Relaxed structures: In2Al4PAs5

In In2Al4PAs5, one As atom in 15 (site 3 of 5) was replaced by Si, S or Se. All runs used one cell of 36 atoms, in which the atoms and the lattice relaxed.

In2Al4PAs5 (Cm), relaxed in r2SCAN:
{"group": "Cm", "cell": {"a": 13.565, "b": 4.08, "c": 11.571, "beta": 115.33}, "sites": [["Al", "2a", 0.1682, 0.5, 0.8334], ["Al", "2a", 0.1699, 0.5, 0.3406], ["Al", "2a", 0.3279, 0, 0.6596], ["Al", "2a", 0.3306, 0, 0.1668], ["As", "2a", 0.0008, 0.5, 0.1418], ["As", "2a", 0.175, 0, 0.956], ["As", "2a", 0.324, 0.5, 0.7782], ["As", "2a", 0.3247, 0.5, 0.2832], ["As", "2a", 0.4996, 0, 0.6365], ["In", "2a", 0.0044, 0, 0.4985], ["In", "2a", 0.4994, 0.5, 0.9997], ["P", "2a", 0.1755, 0, 0.4556]]}

In2Al4PAs5 (Cm), relaxed in PBEsol:
{"group": "Cm", "cell": {"a": 13.536, "b": 4.075, "c": 11.544, "beta": 115.32}, "sites": [["Al", "2a", 0.1682, 0.5, 0.8334], ["Al", "2a", 0.1699, 0.5, 0.341], ["Al", "2a", 0.3277, 0, 0.6594], ["Al", "2a", 0.3306, 0, 0.167], ["As", "2a", 0.0009, 0.5, 0.1414], ["As", "2a", 0.1746, 0, 0.956], ["As", "2a", 0.3244, 0.5, 0.7785], ["As", "2a", 0.325, 0.5, 0.2837], ["As", "2a", 0.4995, 0, 0.6358], ["In", "2a", 0.0046, 0, 0.4985], ["In", "2a", 0.4994, 0.5, 0.9998], ["P", "2a", 0.1751, 0, 0.4554]]}

In2Al4PAs5 (Cm), relaxed in HSE06:
{"group": "Cm", "cell": {"a": 13.568, "b": 4.082, "c": 11.574, "beta": 115.33}, "sites": [["Al", "2a", 0.1682, 0.5, 0.8333], ["Al", "2a", 0.1699, 0.5, 0.3408], ["Al", "2a", 0.3277, 0, 0.6594], ["Al", "2a", 0.3306, 0, 0.1669], ["As", "2a", 0.0008, 0.5, 0.1415], ["As", "2a", 0.1747, 0, 0.956], ["As", "2a", 0.3242, 0.5, 0.7784], ["As", "2a", 0.3249, 0.5, 0.2836], ["As", "2a", 0.4996, 0, 0.6361], ["In", "2a", 0.0045, 0, 0.4986], ["In", "2a", 0.4994, 0.5, 0.9998], ["P", "2a", 0.1753, 0, 0.4556]]}

Si substituting for As (site 3 of 5) in In2Al4PAs5 (Cm), 1 in 15, relaxed in r2SCAN:
36
Lattice="-6.8017 -6.0722 0.0189 -6.8017 6.0722 0.0189 4.9758 0 -10.5281" pbc="T T T"
As -2.516 -4.044 -9.018
As -2.522 0 -9.017
As -2.516 4.044 -9.018
Al 1.851 -2.032 -8.761
Al -4.959 0 -8.756
Al 1.851 2.032 -8.761
As -5.616 -2.019 -7.516
As 1.179 0 -7.544
As -5.616 2.019 -7.516
Al -8.006 -2.02 -6.916
Al -1.204 0 -6.935
Al -8.006 2.02 -6.916
P -1.696 -2.028 -5.725
P -8.528 0 -5.704
P -1.696 2.028 -5.725
In -4.232 -1.923 -5.264
In -11.051 0 -5.261
In -4.232 1.923 -5.264
As -4.999 -4.018 -3.815
As -4.999 4.018 -3.815
Si -5.033 0 -3.748
Al -0.652 -2.028 -3.581
Al -7.453 0 -3.569
Al -0.652 2.028 -3.581
As -8.114 -2.028 -2.304
As -1.276 0 -2.316
As -8.114 2.028 -2.304
Al -3.693 -4.035 -1.738
Al -3.677 0 -1.747
Al -3.693 4.035 -1.738
As -4.203 -2.022 -0.43
As -11.005 0 -0.436
As -4.203 2.022 -0.43
In -6.807 -2.02 0
In 0.004 0 -0.006
In -6.807 2.02 0

Si substituting for As (site 3 of 5) in In2Al4PAs5 (Cm), 1 in 15, relaxed in PBEsol:
36
Lattice="-6.7816 -6.0636 0.0219 -6.7816 6.0636 0.0219 4.9658 0 -10.511" pbc="T T T"
As -2.501 -4.038 -9.005
As -2.508 0 -9.003
As -2.501 4.038 -9.005
Al 1.847 -2.031 -8.743
Al -4.944 0 -8.735
Al 1.847 2.031 -8.743
As -5.592 -2.017 -7.491
As 1.181 0 -7.526
As -5.592 2.017 -7.491
Al -7.979 -2.017 -6.896
Al -1.2 0 -6.916
Al -7.979 2.017 -6.896
P -1.694 -2.026 -5.715
P -8.504 0 -5.691
P -1.694 2.026 -5.715
In -4.215 -1.916 -5.247
In -11.015 0 -5.244
In -4.215 1.916 -5.247
As -4.978 -4.011 -3.817
As -4.978 4.011 -3.817
Si -5.013 0 -3.745
Al -0.648 -2.025 -3.578
Al -7.429 0 -3.561
Al -0.648 2.025 -3.578
As -8.085 -2.023 -2.295
As -1.268 0 -2.311
As -8.085 2.023 -2.295
Al -3.685 -4.029 -1.735
Al -3.667 0 -1.743
Al -3.685 4.029 -1.735
As -4.194 -2.017 -0.427
As -10.975 0 -0.431
As -4.194 2.017 -0.427
In -6.788 -2.016 0.003
In 0.003 0 -0.006
In -6.788 2.016 0.003

Si substituting for As (site 3 of 5) in In2Al4PAs5 (Cm), 1 in 15, relaxed in HSE06:
36
Lattice="-6.8133 -6.0561 0.0228 -6.8133 6.0561 0.0228 4.9902 0 -10.5491" pbc="T T T"
As -2.515 -4.033 -9.032
As -2.521 0 -9.031
As -2.515 4.033 -9.032
Al 1.863 -2.026 -8.777
Al -4.961 0 -8.782
Al 1.863 2.026 -8.777
As -5.625 -2.01 -7.527
As 1.189 0 -7.55
As -5.625 2.01 -7.527
Al -1.196 0 -6.951
Al -8.018 -2.012 -6.924
Al -8.018 2.012 -6.924
P -1.693 -2.02 -5.733
P -8.547 0 -5.704
P -1.693 2.02 -5.733
In -4.223 -1.91 -5.298
In -11.066 0 -5.262
In -4.223 1.91 -5.298
As -5.008 -3.989 -3.816
As -5.008 3.989 -3.816
Si -5.049 0 -3.733
Al -0.654 -2.025 -3.587
Al -7.471 0 -3.571
Al -0.654 2.025 -3.587
As -8.128 -2.022 -2.296
As -1.272 0 -2.316
As -8.128 2.022 -2.296
Al -3.696 -4.019 -1.737
Al -3.675 0 -1.745
Al -3.696 4.019 -1.737
As -4.215 -2.013 -0.421
As -11.032 0 -0.436
As -4.215 2.013 -0.421
In -6.817 -2.013 0.006
In -13.623 0 0.042
In -6.817 2.013 0.006

S substituting for As (site 3 of 5) in In2Al4PAs5 (Cm), 1 in 15, relaxed in r2SCAN:
36
Lattice="-6.7846 -6.0929 -0.0017 -6.7846 6.0929 -0.0017 4.9316 0 -10.4381" pbc="T T T"
In -1.849 -2.039 -10.428
In -1.849 2.039 -10.428
As -2.552 -4.069 -8.945
As -2.546 0 -8.949
As -2.552 4.069 -8.945
Al 1.807 -2.016 -8.706
Al -4.977 0 -8.715
Al 1.807 2.016 -8.706
As -5.662 -2.027 -7.501
As 1.152 0 -7.472
As -5.662 2.027 -7.501
Al -8.032 -2.03 -6.873
Al -1.229 0 -6.884
Al -8.032 2.03 -6.873
P -1.712 -2.019 -5.665
P -8.453 0 -5.651
P -1.712 2.019 -5.665
In -4.242 -2.077 -5.299
In -4.242 2.077 -5.299
In -11.004 0 -5.246
As -4.997 -4.05 -3.782
S -5.012 0 -3.765
As -4.997 4.05 -3.782
Al -0.656 -2.033 -3.544
Al -7.402 0 -3.527
Al -0.656 2.033 -3.544
As -8.053 -2.025 -2.308
As -1.336 0 -2.332
As -8.053 2.025 -2.308
Al -3.717 0 -1.761
Al -10.444 -2.02 -1.745
Al -10.444 2.02 -1.745
As -4.191 -2.032 -0.48
As -10.993 0 -0.468
As -4.191 2.032 -0.48
In -0.027 0 -0.018

S substituting for As (site 3 of 5) in In2Al4PAs5 (Cm), 1 in 15, relaxed in PBEsol:
36
Lattice="-6.7583 -6.0921 -0.0009 -6.7583 6.0921 -0.0009 4.9138 0 -10.4219" pbc="T T T"
In -1.842 -2.041 -10.409
In -1.842 2.041 -10.409
As -2.535 -4.069 -8.935
As -2.528 0 -8.942
As -2.535 4.069 -8.935
Al 1.799 -2.014 -8.69
Al -4.958 0 -8.697
Al 1.799 2.014 -8.69
As -5.638 -2.028 -7.484
As 1.155 0 -7.451
As -5.638 2.028 -7.484
Al -8.008 -2.031 -6.853
Al -1.226 0 -6.867
Al -8.008 2.031 -6.853
P -1.713 -2.017 -5.659
P -1.713 2.017 -5.659
P -8.421 0 -5.643
In -4.229 -2.079 -5.285
In -4.229 2.079 -5.285
In -10.954 0 -5.232
As -4.975 -4.054 -3.779
S -4.979 0 -3.781
As -4.975 4.054 -3.779
Al -0.658 -2.031 -3.541
Al -7.365 0 -3.525
Al -0.658 2.031 -3.541
As -8.011 -2.023 -2.303
As -1.327 0 -2.326
As -8.011 2.023 -2.303
Al -3.708 0 -1.763
Al -10.4 -2.016 -1.738
Al -10.4 2.016 -1.738
As -4.177 -2.033 -0.482
As -10.959 0 -0.464
As -4.177 2.033 -0.482
In -0.035 0 -0.016

S substituting for As (site 3 of 5) in In2Al4PAs5 (Cm), 1 in 15, relaxed in HSE06:
36
Lattice="-6.7842 -6.1067 0.0052 -6.7842 6.1067 0.0052 4.942 0 -10.4535" pbc="T T T"
In -1.844 -2.044 -10.434
In -1.844 2.044 -10.434
As -2.539 -4.079 -8.957
As -2.531 0 -8.962
As -2.539 4.079 -8.957
Al 1.815 -2.021 -8.714
Al -4.966 0 -8.717
Al 1.815 2.021 -8.714
As -5.648 -2.031 -7.5
As 1.167 0 -7.473
As -5.648 2.031 -7.5
Al -8.021 -2.035 -6.871
Al -1.218 0 -6.888
Al -8.021 2.035 -6.871
P -1.709 -2.025 -5.676
P -8.45 0 -5.652
P -1.709 2.025 -5.676
In -4.236 -2.076 -5.288
In -4.236 2.076 -5.288
In -10.995 0 -5.229
As -4.991 -4.06 -3.785
S -5.009 0 -3.765
As -4.991 4.06 -3.785
Al -0.655 -2.037 -3.555
Al -0.655 2.037 -3.555
Al -7.398 0 -3.526
As -8.047 -2.031 -2.305
As -1.332 0 -2.336
As -8.047 2.031 -2.305
Al -3.717 0 -1.756
Al -10.44 -2.025 -1.733
Al -10.44 2.025 -1.733
As -4.198 -2.037 -0.475
As -10.999 0 -0.457
As -4.198 2.037 -0.475
In -0.034 0 -0.015

Se substituting for As (site 3 of 5) in In2Al4PAs5 (Cm), 1 in 15, relaxed in r2SCAN:
36
Lattice="-6.8067 -6.1071 -0.0058 -6.8067 6.1071 -0.0058 4.9414 0 -10.4523" pbc="T T T"
In -1.866 -2.04 -10.449
In -1.866 2.04 -10.449
As -2.563 -4.075 -8.964
As -2.558 0 -8.966
As -2.563 4.075 -8.964
Al 1.812 -2.025 -8.714
Al -4.989 0 -8.73
Al 1.812 2.025 -8.714
As -5.68 -2.03 -7.52
As 1.147 0 -7.491
As -5.68 2.03 -7.52
Al -8.056 -2.034 -6.896
Al -1.235 0 -6.901
Al -8.056 2.034 -6.896
P -1.709 -2.028 -5.684
P -8.517 0 -5.686
P -1.709 2.028 -5.684
In -4.236 -2.146 -5.341
In -11.067 0 -5.265
In -4.236 2.146 -5.341
As -5.022 -4.071 -3.784
Se -5.017 0 -3.806
As -5.022 4.071 -3.784
Al -0.663 -2.039 -3.553
Al -0.663 2.039 -3.553
Al -7.527 0 -3.543
As -8.099 -2.039 -2.311
As -1.312 0 -2.324
As -8.099 2.039 -2.311
Al -10.489 -2.029 -1.747
Al -3.669 0 -1.696
Al -10.489 2.029 -1.747
As -4.209 -2.042 -0.465
As -11.017 0 -0.469
As -4.209 2.042 -0.465
In -0.006 0 -0.006

Se substituting for As (site 3 of 5) in In2Al4PAs5 (Cm), 1 in 15, relaxed in PBEsol:
36
Lattice="-6.7832 -6.1044 -0.0061 -6.7832 6.1044 -0.0061 4.9239 0 -10.4311" pbc="T T T"
In -1.861 -2.04 -10.426
In -1.861 2.04 -10.426
As -2.55 -4.074 -8.95
As -2.543 0 -8.954
As -2.55 4.074 -8.95
Al 1.804 -2.024 -8.694
Al -4.973 0 -8.71
Al 1.804 2.024 -8.694
As -5.66 -2.03 -7.503
As 1.148 0 -7.469
As -5.66 2.03 -7.503
Al -8.035 -2.034 -6.876
Al -1.233 0 -6.882
Al -8.035 2.034 -6.876
P -1.71 -2.026 -5.676
P -8.491 0 -5.678
P -1.71 2.026 -5.676
In -4.225 -2.143 -5.327
In -11.024 0 -5.253
In -4.225 2.143 -5.327
As -5.002 -4.072 -3.782
Se -4.993 0 -3.812
As -5.002 4.072 -3.782
Al -0.665 -2.037 -3.549
Al -7.498 0 -3.537
Al -0.665 2.037 -3.549
As -8.063 -2.038 -2.304
As -1.302 0 -2.319
As -8.063 2.038 -2.304
Al -10.451 -2.026 -1.744
Al -3.661 0 -1.694
Al -10.451 2.026 -1.744
As -4.199 -2.043 -0.466
As -10.986 0 -0.468
As -4.199 2.043 -0.466
In -0.012 0 -0.005

Se substituting for As (site 3 of 5) in In2Al4PAs5 (Cm), 1 in 15, relaxed in HSE06:
36
Lattice="-6.8053 -6.1152 0.0031 -6.8053 6.1152 0.0031 4.9541 0 -10.4744" pbc="T T T"
In -1.856 -2.045 -10.461
In -1.856 2.045 -10.461
As -2.548 -4.082 -8.977
As -2.54 0 -8.984
As -2.548 4.082 -8.977
Al 1.824 -2.028 -8.727
Al -4.975 0 -8.735
Al 1.824 2.028 -8.727
As -5.665 -2.033 -7.52
As 1.16 0 -7.499
As -5.665 2.033 -7.52
Al -8.046 -2.037 -6.893
Al -1.224 0 -6.909
Al -8.046 2.037 -6.893
P -1.707 -2.03 -5.695
P -8.512 0 -5.685
P -1.707 2.03 -5.695
In -4.228 -2.149 -5.334
In -11.056 0 -5.253
In -4.228 2.149 -5.334
As -5.015 -4.078 -3.787
Se -5.01 0 -3.81
As -5.015 4.078 -3.787
Al -0.66 -2.04 -3.563
Al -0.66 2.04 -3.563
Al -7.521 0 -3.542
As -8.091 -2.042 -2.307
As -1.306 0 -2.328
As -8.091 2.042 -2.307
Al -10.483 -2.031 -1.734
Al -3.665 0 -1.692
Al -10.483 2.031 -1.734
As -4.213 -2.044 -0.46
As -11.02 0 -0.454
As -4.213 2.044 -0.46
In -0.011 0 -0.004
